Relaxed structures: AlN

Films of AlN with (10-10) faces were cut to different thicknesses. Each has the bulk's composition, and bare surfaces. The in-plane lattice was held at the bulk's, and all atoms relaxed.

The (10-10) surface of AlN (P63mc), 8.1 Å film, relaxed in r2SCAN:
12
Lattice="3.106 0 0 0 4.9812 0 0 0 19.3254" pbc="T T F"
N 1.553 4.964 6.579
Al 1.553 3.216 6.789
Al 0 0.574 7.329
N 0 2.471 7.414
N 0 0.003 9.218
Al 0 3.092 9.272
Al 1.553 0.601 10.053
N 1.553 2.494 10.108
N 1.553 4.962 11.911
Al 1.553 3.065 11.996
Al 0 0.726 12.536
N 0 2.473 12.746

The (10-10) surface of AlN (P63mc), 10.8 Å film, relaxed in r2SCAN:
16
Lattice="3.106 0 0 0 4.9812 0 0 0 22.0362" pbc="T T F"
N 1.553 4.967 6.588
Al 1.553 3.219 6.792
Al 0 0.573 7.349
N 0 2.474 7.426
N 0 0.01 9.229
Al 0 3.103 9.269
Al 1.553 0.593 10.1
N 1.553 2.497 10.123
N 1.553 0.007 11.914
Al 1.553 3.084 11.936
Al 0 0.612 12.767
N 0 2.5 12.807
N 0 4.964 14.611
Al 0 3.063 14.687
Al 1.553 0.728 15.244
N 1.553 2.476 15.448

The (10-10) surface of AlN (P63mc), 13.6 Å film, relaxed in r2SCAN:
20
Lattice="3.106 0 0 0 4.9812 0 0 0 24.7471" pbc="T T F"
N 1.553 4.968 6.598
Al 1.553 3.22 6.801
Al 0 0.573 7.361
N 0 2.475 7.436
N 0 0.012 9.239
Al 0 3.105 9.277
Al 1.553 0.592 10.117
N 1.553 2.498 10.134
N 1.553 0.011 11.925
Al 1.553 3.093 11.935
Al 0 0.603 12.812
N 0 2.501 12.822
N 0 0.008 14.613
Al 0 3.082 14.63
Al 1.553 0.615 15.471
N 1.553 2.502 15.508
N 1.553 4.966 17.311
Al 1.553 3.064 17.386
Al 0 0.729 17.946
N 0 2.478 18.149

The (10-10) surface of AlN (P63mc), 16.3 Å film, relaxed in r2SCAN:
24
Lattice="3.106 0 0 0 4.9812 0 0 0 27.458" pbc="T T F"
N 1.553 4.969 6.609
Al 1.553 3.221 6.811
Al 0 0.574 7.371
N 0 2.476 7.446
N 0 0.012 9.25
Al 0 3.106 9.286
Al 1.553 0.592 10.129
N 1.553 2.499 10.144
N 1.553 0.012 11.936
Al 1.553 3.096 11.944
Al 0 0.601 12.828
N 0 2.502 12.833
N 0 0.012 14.625
Al 0 3.092 14.629
Al 1.553 0.605 15.514
N 1.553 2.503 15.522
N 1.553 0.009 17.314
Al 1.553 3.083 17.329
Al 0 0.616 18.172
N 0 2.503 18.208
N 0 4.966 20.012
Al 0 3.064 20.087
Al 1.553 0.73 20.647
N 1.553 2.478 20.849
